Relaxed structures: C6H12Se2

Hydrostatic pressure was applied to C6H12Se2. The atoms and the lattice relaxed at each pressure.

C6H12Se2 (P-1), at 0.5 GPa, relaxed in HSE06+D3 (VASP):
{"group": "P-1", "cell": {"a": 4.463, "b": 9.492, "c": 10.795, "alpha": 114.3, "beta": 99.17, "gamma": 91.88}, "sites": [["C", "2i", 0.0508, 0.1015, 0.2769], ["C", "2i", 0.08, 0.7744, 0.61], ["C", "2i", 0.1518, 0.3293, 0.517], ["C", "2i", 0.1855, 0.9805, 0.8551], ["C", "2i", 0.2766, 0.6812, 0.1256], ["C", "2i", 0.4224, 0.6272, 0.2299], ["H", "2i", 0.0411, 0.6292, 0.0833], ["H", "2i", 0.0498, 0.4234, 0.5901], ["H", "2i", 0.0972, 0.0745, 0.9347], ["H", "2i", 0.1408, 0.017, 0.314], ["H", "2i", 0.193, 0.6982, 0.6519], ["H", "2i", 0.2454, 0.1548, 0.2554], ["H", "2i", 0.2586, 0.8288, 0.5802], ["H", "2i", 0.2628, 0.8988, 0.8978], ["H", "2i", 0.2804, 0.8073, 0.1681], ["H", "2i", 0.3419, 0.3796, 0.4907], ["H", "2i", 0.3858, 0.0309, 0.8355], ["H", "2i", 0.3989, 0.6453, 0.0389], ["Se", "2i", 0.3247, 0.2156, 0.6204], ["Se", "2i", 0.3596, 0.4306, 0.2062]]}

C6H12Se2 (P-1), at 0.5 GPa, relaxed in rVV10 (our DFT code):
{"group": "P-1", "cell": {"a": 4.363, "b": 9.31, "c": 10.782, "alpha": 113.69, "beta": 98.72, "gamma": 91.35}, "sites": [["C", "2i", 0.0469, 0.1003, 0.2751], ["C", "2i", 0.0888, 0.7747, 0.6096], ["C", "2i", 0.1484, 0.3275, 0.5168], ["C", "2i", 0.1923, 0.9755, 0.8579], ["C", "2i", 0.2852, 0.6823, 0.1168], ["C", "2i", 0.4189, 0.6304, 0.2266], ["H", "2i", 0.0451, 0.4248, 0.5906], ["H", "2i", 0.05, 0.6255, 0.0666], ["H", "2i", 0.1023, 0.0713, 0.9388], ["H", "2i", 0.1334, 0.0095, 0.3094], ["H", "2i", 0.2055, 0.6943, 0.6497], ["H", "2i", 0.2506, 0.1549, 0.2558], ["H", "2i", 0.2628, 0.8873, 0.898], ["H", "2i", 0.272, 0.8312, 0.5796], ["H", "2i", 0.2769, 0.8104, 0.1563], ["H", "2i", 0.3478, 0.3758, 0.49], ["H", "2i", 0.4033, 0.0249, 0.8399], ["H", "2i", 0.4309, 0.649, 0.0358], ["Se", "2i", 0.3195, 0.2075, 0.6237], ["Se", "2i", 0.3441, 0.4307, 0.2103]]}

C6H12Se2 (P-1), at 0.5 GPa, relaxed in r2SCAN+D3(BJ) (our DFT code):
{"group": "P-1", "cell": {"a": 4.323, "b": 9.417, "c": 10.765, "alpha": 114.05, "beta": 98.61, "gamma": 92.04}, "sites": [["C", "2i", 0.0599, 0.0995, 0.2759], ["C", "2i", 0.0782, 0.7754, 0.6117], ["C", "2i", 0.1584, 0.3285, 0.5153], ["C", "2i", 0.1828, 0.9835, 0.8555], ["C", "2i", 0.2648, 0.6775, 0.1227], ["C", "2i", 0.4114, 0.6258, 0.2294], ["H", "2i", 0.0226, 0.6253, 0.081], ["H", "2i", 0.0542, 0.425, 0.5872], ["H", "2i", 0.0888, 0.0752, 0.9365], ["H", "2i", 0.1527, 0.0151, 0.3141], ["H", "2i", 0.1913, 0.6986, 0.6543], ["H", "2i", 0.2604, 0.1533, 0.2538], ["H", "2i", 0.2648, 0.8298, 0.5821], ["H", "2i", 0.2685, 0.9004, 0.8962], ["H", "2i", 0.269, 0.8041, 0.1626], ["H", "2i", 0.3597, 0.376, 0.4888], ["H", "2i", 0.3852, 0.0374, 0.8353], ["H", "2i", 0.3924, 0.6393, 0.0359], ["Se", "2i", 0.3256, 0.2146, 0.6226], ["Se", "2i", 0.3428, 0.4288, 0.2101]]}

C6H12Se2 (P-1), at 0.5 GPa, relaxed in r2SCAN+D3(BJ)-ATM (our DFT code):
{"group": "P-1", "cell": {"a": 4.347, "b": 9.447, "c": 10.786, "alpha": 114.09, "beta": 98.72, "gamma": 91.98}, "sites": [["C", "2i", 0.0573, 0.1006, 0.2763], ["C", "2i", 0.0801, 0.7749, 0.6113], ["C", "2i", 0.1554, 0.3287, 0.5156], ["C", "2i", 0.184, 0.982, 0.8553], ["C", "2i", 0.268, 0.6784, 0.1235], ["C", "2i", 0.4139, 0.6264, 0.2298], ["H", "2i", 0.0275, 0.6259, 0.0812], ["H", "2i", 0.0518, 0.4247, 0.5876], ["H", "2i", 0.0909, 0.074, 0.9358], ["H", "2i", 0.1496, 0.0162, 0.3142], ["H", "2i", 0.193, 0.6982, 0.6537], ["H", "2i", 0.2568, 0.1544, 0.2546], ["H", "2i", 0.2655, 0.8293, 0.582], ["H", "2i", 0.2677, 0.8991, 0.8962], ["H", "2i", 0.2714, 0.8046, 0.1637], ["H", "2i", 0.3553, 0.3763, 0.4893], ["H", "2i", 0.3865, 0.035, 0.8353], ["H", "2i", 0.3957, 0.6409, 0.0371], ["Se", "2i", 0.323, 0.2148, 0.6224], ["Se", "2i", 0.3447, 0.43, 0.2103]]}

C6H12Se2 (P-1), at 1 GPa, relaxed in HSE06+D3 (VASP):
{"group": "P-1", "cell": {"a": 4.354, "b": 9.325, "c": 10.733, "alpha": 113.95, "beta": 99.04, "gamma": 91.67}, "sites": [["C", "2i", 0.0509, 0.101, 0.2761], ["C", "2i", 0.0834, 0.7741, 0.6098], ["C", "2i", 0.1535, 0.3292, 0.5174], ["C", "2i", 0.1884, 0.9766, 0.857], ["C", "2i", 0.2821, 0.6812, 0.1199], ["C", "2i", 0.4206, 0.628, 0.2276], ["H", "2i", 0.0453, 0.6257, 0.0717], ["H", "2i", 0.0496, 0.4262, 0.5897], ["H", "2i", 0.0989, 0.0715, 0.9377], ["H", "2i", 0.138, 0.0122, 0.3114], ["H", "2i", 0.1989, 0.6955, 0.6511], ["H", "2i", 0.2534, 0.1552, 0.2568], ["H", "2i", 0.2607, 0.8902, 0.8975], ["H", "2i", 0.2668, 0.8296, 0.5802], ["H", "2i", 0.2783, 0.8087, 0.1611], ["H", "2i", 0.3514, 0.3779, 0.4909], ["H", "2i", 0.3973, 0.0271, 0.8394], ["H", "2i", 0.4215, 0.6476, 0.0375], ["Se", "2i", 0.3207, 0.2132, 0.6233], ["Se", "2i", 0.347, 0.4303, 0.208]]}

C6H12Se2 (P-1), at 1 GPa, relaxed in rVV10 (our DFT code):
{"group": "P-1", "cell": {"a": 4.283, "b": 9.237, "c": 10.73, "alpha": 113.84, "beta": 98.34, "gamma": 91.58}, "sites": [["C", "2i", 0.0492, 0.0987, 0.2734], ["C", "2i", 0.0903, 0.7753, 0.6109], ["C", "2i", 0.1493, 0.3279, 0.5163], ["C", "2i", 0.1928, 0.9787, 0.8601], ["C", "2i", 0.2806, 0.6807, 0.116], ["C", "2i", 0.4161, 0.6291, 0.2262], ["H", "2i", 0.0412, 0.6233, 0.0663], ["H", "2i", 0.0434, 0.4262, 0.5902], ["H", "2i", 0.1002, 0.0751, 0.9415], ["H", "2i", 0.1373, 0.0078, 0.3082], ["H", "2i", 0.2076, 0.6944, 0.6513], ["H", "2i", 0.2564, 0.1539, 0.2538], ["H", "2i", 0.2648, 0.8901, 0.9002], ["H", "2i", 0.2721, 0.8098, 0.1556], ["H", "2i", 0.2779, 0.8322, 0.581], ["H", "2i", 0.3537, 0.3764, 0.4897], ["H", "2i", 0.4073, 0.0292, 0.842], ["H", "2i", 0.4285, 0.647, 0.034], ["Se", "2i", 0.3188, 0.2071, 0.6235], ["Se", "2i", 0.3416, 0.4275, 0.2095]]}

C6H12Se2 (P-1), at 1 GPa, relaxed in r2SCAN+D3(BJ) (our DFT code):
{"group": "P-1", "cell": {"a": 4.263, "b": 9.238, "c": 10.717, "alpha": 113.91, "beta": 98.66, "gamma": 91.71}, "sites": [["C", "2i", 0.0542, 0.1, 0.2753], ["C", "2i", 0.0867, 0.7746, 0.6105], ["C", "2i", 0.153, 0.3294, 0.5169], ["C", "2i", 0.1893, 0.9784, 0.8578], ["C", "2i", 0.2756, 0.6799, 0.1187], ["C", "2i", 0.4146, 0.6274, 0.2274], ["H", "2i", 0.0353, 0.6232, 0.0701], ["H", "2i", 0.0476, 0.4275, 0.5895], ["H", "2i", 0.0977, 0.0737, 0.939], ["H", "2i", 0.1438, 0.0109, 0.311], ["H", "2i", 0.2038, 0.6951, 0.6516], ["H", "2i", 0.2604, 0.1553, 0.256], ["H", "2i", 0.2637, 0.8906, 0.8975], ["H", "2i", 0.2701, 0.8083, 0.159], ["H", "2i", 0.2739, 0.8315, 0.5813], ["H", "2i", 0.3574, 0.3776, 0.4906], ["H", "2i", 0.402, 0.0291, 0.8394], ["H", "2i", 0.4201, 0.6458, 0.0366], ["Se", "2i", 0.3198, 0.2116, 0.6237], ["Se", "2i", 0.3384, 0.4281, 0.2095]]}

C6H12Se2 (P-1), at 1 GPa, relaxed in r2SCAN+D3(BJ)-ATM (our DFT code):
{"group": "P-1", "cell": {"a": 4.263, "b": 9.342, "c": 10.706, "alpha": 113.97, "beta": 98.28, "gamma": 92.29}, "sites": [["C", "2i", 0.0605, 0.0981, 0.2744], ["C", "2i", 0.0807, 0.7765, 0.6128], ["C", "2i", 0.1577, 0.3283, 0.5147], ["C", "2i", 0.1842, 0.9853, 0.8576], ["C", "2i", 0.2633, 0.6774, 0.1219], ["C", "2i", 0.4109, 0.6256, 0.229], ["H", "2i", 0.0191, 0.6231, 0.079], ["H", "2i", 0.0517, 0.4256, 0.5866], ["H", "2i", 0.0889, 0.0779, 0.9387], ["H", "2i", 0.154, 0.0131, 0.3128], ["H", "2i", 0.195, 0.6992, 0.6556], ["H", "2i", 0.2636, 0.8047, 0.1624], ["H", "2i", 0.264, 0.1527, 0.2523], ["H", "2i", 0.2686, 0.9014, 0.8986], ["H", "2i", 0.2701, 0.832, 0.5831], ["H", "2i", 0.3631, 0.376, 0.4881], ["H", "2i", 0.3909, 0.0392, 0.8374], ["H", "2i", 0.3958, 0.6411, 0.0354], ["Se", "2i", 0.3233, 0.2136, 0.6227], ["Se", "2i", 0.3415, 0.4272, 0.2101]]}

C6H12Se2 (P-1), at 1.5 GPa, relaxed in HSE06+D3 (VASP):
{"group": "P-1", "cell": {"a": 4.277, "b": 9.232, "c": 10.664, "alpha": 113.69, "beta": 98.77, "gamma": 91.98}, "sites": [["C", "2i", 0.0525, 0.1003, 0.275], ["C", "2i", 0.0849, 0.7747, 0.6107], ["C", "2i", 0.1546, 0.3289, 0.5171], ["C", "2i", 0.1898, 0.9772, 0.8587], ["C", "2i", 0.2758, 0.6814, 0.1186], ["C", "2i", 0.4163, 0.6283, 0.2271], ["H", "2i", 0.0352, 0.6249, 0.0704], ["H", "2i", 0.0484, 0.4262, 0.5896], ["H", "2i", 0.0986, 0.0723, 0.9398], ["H", "2i", 0.1399, 0.0105, 0.3105], ["H", "2i", 0.2012, 0.6952, 0.6521], ["H", "2i", 0.2593, 0.1553, 0.2556], ["H", "2i", 0.262, 0.8893, 0.8989], ["H", "2i", 0.2704, 0.8097, 0.1598], ["H", "2i", 0.2721, 0.8313, 0.581], ["H", "2i", 0.357, 0.3784, 0.4906], ["H", "2i", 0.4031, 0.0285, 0.8413], ["H", "2i", 0.4182, 0.6483, 0.0358], ["Se", "2i", 0.3223, 0.2114, 0.6232], ["Se", "2i", 0.3433, 0.4288, 0.208]]}

C6H12Se2 (P-1), at 1.5 GPa, relaxed in rVV10 (our DFT code):
{"group": "P-1", "cell": {"a": 4.222, "b": 9.145, "c": 10.71, "alpha": 113.92, "beta": 98.23, "gamma": 91.8}, "sites": [["C", "2i", 0.0468, 0.0993, 0.2734], ["C", "2i", 0.0948, 0.7742, 0.6102], ["C", "2i", 0.148, 0.3293, 0.5177], ["C", "2i", 0.1967, 0.9772, 0.8611], ["C", "2i", 0.2752, 0.6817, 0.1157], ["C", "2i", 0.4137, 0.6288, 0.2252], ["H", "2i", 0.0324, 0.6234, 0.0656], ["H", "2i", 0.0412, 0.4281, 0.5925], ["H", "2i", 0.1023, 0.0741, 0.9429], ["H", "2i", 0.1335, 0.0065, 0.3073], ["H", "2i", 0.2125, 0.6918, 0.6498], ["H", "2i", 0.259, 0.1554, 0.2552], ["H", "2i", 0.2659, 0.812, 0.1565], ["H", "2i", 0.2664, 0.8865, 0.9001], ["H", "2i", 0.2855, 0.8327, 0.5811], ["H", "2i", 0.3563, 0.3789, 0.4918], ["H", "2i", 0.4162, 0.0287, 0.8446], ["H", "2i", 0.4249, 0.649, 0.0335], ["Se", "2i", 0.3183, 0.2058, 0.6235], ["Se", "2i", 0.3384, 0.4245, 0.2074]]}

C6H12Se2 (P-1), at 1.5 GPa, relaxed in r2SCAN+D3(BJ) (our DFT code):
{"group": "P-1", "cell": {"a": 4.2, "b": 9.146, "c": 10.663, "alpha": 113.86, "beta": 98.45, "gamma": 91.89}, "sites": [["C", "2i", 0.054, 0.0993, 0.2747], ["C", "2i", 0.0889, 0.775, 0.6106], ["C", "2i", 0.1533, 0.3297, 0.5172], ["C", "2i", 0.1919, 0.9791, 0.8589], ["C", "2i", 0.2718, 0.6801, 0.1177], ["C", "2i", 0.4126, 0.6274, 0.2267], ["H", "2i", 0.0285, 0.6223, 0.069], ["H", "2i", 0.0457, 0.4282, 0.5903], ["H", "2i", 0.0987, 0.0749, 0.9406], ["H", "2i", 0.1437, 0.0089, 0.3103], ["H", "2i", 0.2074, 0.6946, 0.6515], ["H", "2i", 0.2639, 0.1556, 0.256], ["H", "2i", 0.2646, 0.8094, 0.1581], ["H", "2i", 0.2657, 0.8899, 0.8984], ["H", "2i", 0.2793, 0.8332, 0.5818], ["H", "2i", 0.361, 0.3789, 0.4912], ["H", "2i", 0.4087, 0.0306, 0.8412], ["H", "2i", 0.4186, 0.6461, 0.035], ["Se", "2i", 0.3199, 0.2101, 0.624], ["Se", "2i", 0.3375, 0.4257, 0.2086]]}

C6H12Se2 (P-1), at 1.5 GPa, relaxed in r2SCAN+D3(BJ)-ATM (our DFT code):
{"group": "P-1", "cell": {"a": 4.203, "b": 9.247, "c": 10.641, "alpha": 114.03, "beta": 98.16, "gamma": 92.31}, "sites": [["C", "2i", 0.0597, 0.0966, 0.2728], ["C", "2i", 0.0836, 0.7772, 0.6134], ["C", "2i", 0.1576, 0.3283, 0.5149], ["C", "2i", 0.1879, 0.9869, 0.8599], ["C", "2i", 0.2554, 0.6767, 0.1202], ["C", "2i", 0.4064, 0.625, 0.228], ["H", "2i", 0.0069, 0.6229, 0.0788], ["H", "2i", 0.0499, 0.4264, 0.5876], ["H", "2i", 0.0911, 0.0795, 0.9424], ["H", "2i", 0.154, 0.0105, 0.3111], ["H", "2i", 0.1995, 0.6988, 0.6559], ["H", "2i", 0.2579, 0.8052, 0.1602], ["H", "2i", 0.2664, 0.1518, 0.2508], ["H", "2i", 0.2747, 0.9014, 0.8999], ["H", "2i", 0.2754, 0.8335, 0.5837], ["H", "2i", 0.3657, 0.3769, 0.4884], ["H", "2i", 0.3865, 0.6383, 0.032], ["H", "2i", 0.3967, 0.0425, 0.8401], ["Se", "2i", 0.3255, 0.2121, 0.6229], ["Se", "2i", 0.3383, 0.4246, 0.2091]]}

C6H12Se2 (P-1), at 2 GPa, relaxed in HSE06+D3 (VASP):
{"group": "P-1", "cell": {"a": 4.222, "b": 9.169, "c": 10.627, "alpha": 114.2, "beta": 98.53, "gamma": 92.06}, "sites": [["C", "2i", 0.0548, 0.097, 0.2736], ["C", "2i", 0.0858, 0.7762, 0.6116], ["C", "2i", 0.1555, 0.3296, 0.517], ["C", "2i", 0.1893, 0.9841, 0.8607], ["C", "2i", 0.2612, 0.6786, 0.1196], ["C", "2i", 0.4103, 0.6251, 0.2268], ["H", "2i", 0.0126, 0.6264, 0.0778], ["H", "2i", 0.0477, 0.428, 0.5903], ["H", "2i", 0.0931, 0.078, 0.9431], ["H", "2i", 0.1452, 0.008, 0.3102], ["H", "2i", 0.2036, 0.6968, 0.6534], ["H", "2i", 0.2634, 0.1524, 0.2537], ["H", "2i", 0.2665, 0.8085, 0.1604], ["H", "2i", 0.2698, 0.8964, 0.9002], ["H", "2i", 0.2755, 0.8331, 0.5818], ["H", "2i", 0.3605, 0.3798, 0.4905], ["H", "2i", 0.3909, 0.6392, 0.0312], ["H", "2i", 0.4013, 0.0394, 0.8436], ["Se", "2i", 0.3257, 0.2118, 0.6226], ["Se", "2i", 0.3431, 0.423, 0.2057]]}

C6H12Se2 (P-1), at 2 GPa, relaxed in rVV10 (our DFT code):
{"group": "P-1", "cell": {"a": 4.167, "b": 9.092, "c": 10.686, "alpha": 114.2, "beta": 98.09, "gamma": 91.61}, "sites": [["C", "2i", 0.0505, 0.0968, 0.2722], ["C", "2i", 0.096, 0.7764, 0.6111], ["C", "2i", 0.1469, 0.3291, 0.5175], ["C", "2i", 0.1946, 0.9816, 0.8626], ["C", "2i", 0.2713, 0.6789, 0.1143], ["C", "2i", 0.4116, 0.6268, 0.2244], ["H", "2i", 0.0236, 0.6224, 0.0664], ["H", "2i", 0.0359, 0.4288, 0.5918], ["H", "2i", 0.0971, 0.0784, 0.9452], ["H", "2i", 0.1411, 0.0042, 0.3065], ["H", "2i", 0.2175, 0.6943, 0.6509], ["H", "2i", 0.2634, 0.1541, 0.2539], ["H", "2i", 0.2659, 0.8103, 0.1543], ["H", "2i", 0.2689, 0.8905, 0.9012], ["H", "2i", 0.2878, 0.8358, 0.582], ["H", "2i", 0.3581, 0.3792, 0.492], ["H", "2i", 0.4148, 0.0348, 0.8461], ["H", "2i", 0.4195, 0.6427, 0.0302], ["Se", "2i", 0.3177, 0.2061, 0.6243], ["Se", "2i", 0.3376, 0.4215, 0.2067]]}

C6H12Se2 (P-1), at 2 GPa, relaxed in r2SCAN+D3(BJ) (our DFT code):
{"group": "P-1", "cell": {"a": 4.133, "b": 9.12, "c": 10.635, "alpha": 114.39, "beta": 98.06, "gamma": 92.24}, "sites": [["C", "2i", 0.059, 0.0952, 0.273], ["C", "2i", 0.0886, 0.7777, 0.6123], ["C", "2i", 0.155, 0.3297, 0.5167], ["C", "2i", 0.189, 0.988, 0.8614], ["C", "2i", 0.2496, 0.6752, 0.1191], ["C", "2i", 0.4037, 0.6229, 0.2263], ["H", "2i", 0.0045, 0.3771, 0.9204], ["H", "2i", 0.0445, 0.429, 0.5899], ["H", "2i", 0.0889, 0.0815, 0.9443], ["H", "2i", 0.1527, 0.0067, 0.31], ["H", "2i", 0.2084, 0.6983, 0.654], ["H", "2i", 0.2564, 0.8059, 0.1591], ["H", "2i", 0.2706, 0.1521, 0.2531], ["H", "2i", 0.2738, 0.8996, 0.8998], ["H", "2i", 0.282, 0.8362, 0.5831], ["H", "2i", 0.3668, 0.3793, 0.4907], ["H", "2i", 0.3783, 0.6339, 0.0291], ["H", "2i", 0.4036, 0.0448, 0.8439], ["Se", "2i", 0.325, 0.2113, 0.6237], ["Se", "2i", 0.3362, 0.4191, 0.2062]]}

C6H12Se2 (P-1), at 2 GPa, relaxed in r2SCAN+D3(BJ)-ATM (our DFT code):
{"group": "P-1", "cell": {"a": 4.149, "b": 9.143, "c": 10.635, "alpha": 114.17, "beta": 98.12, "gamma": 92.33}, "sites": [["C", "2i", 0.0582, 0.0963, 0.2735], ["C", "2i", 0.0879, 0.7772, 0.6119], ["C", "2i", 0.1553, 0.3294, 0.5169], ["C", "2i", 0.1899, 0.9859, 0.8606], ["C", "2i", 0.2495, 0.6759, 0.119], ["C", "2i", 0.4041, 0.6238, 0.2264], ["H", "2i", 0.0036, 0.3768, 0.9204], ["H", "2i", 0.0451, 0.4279, 0.5901], ["H", "2i", 0.0916, 0.0794, 0.9433], ["H", "2i", 0.1511, 0.0078, 0.3104], ["H", "2i", 0.2066, 0.6977, 0.6536], ["H", "2i", 0.2556, 0.8061, 0.1586], ["H", "2i", 0.2694, 0.1529, 0.2535], ["H", "2i", 0.273, 0.8977, 0.8993], ["H", "2i", 0.2812, 0.8354, 0.5829], ["H", "2i", 0.3659, 0.3795, 0.491], ["H", "2i", 0.3777, 0.6351, 0.0292], ["H", "2i", 0.4045, 0.042, 0.8427], ["Se", "2i", 0.3258, 0.2111, 0.6238], ["Se", "2i", 0.3379, 0.4206, 0.2065]]}
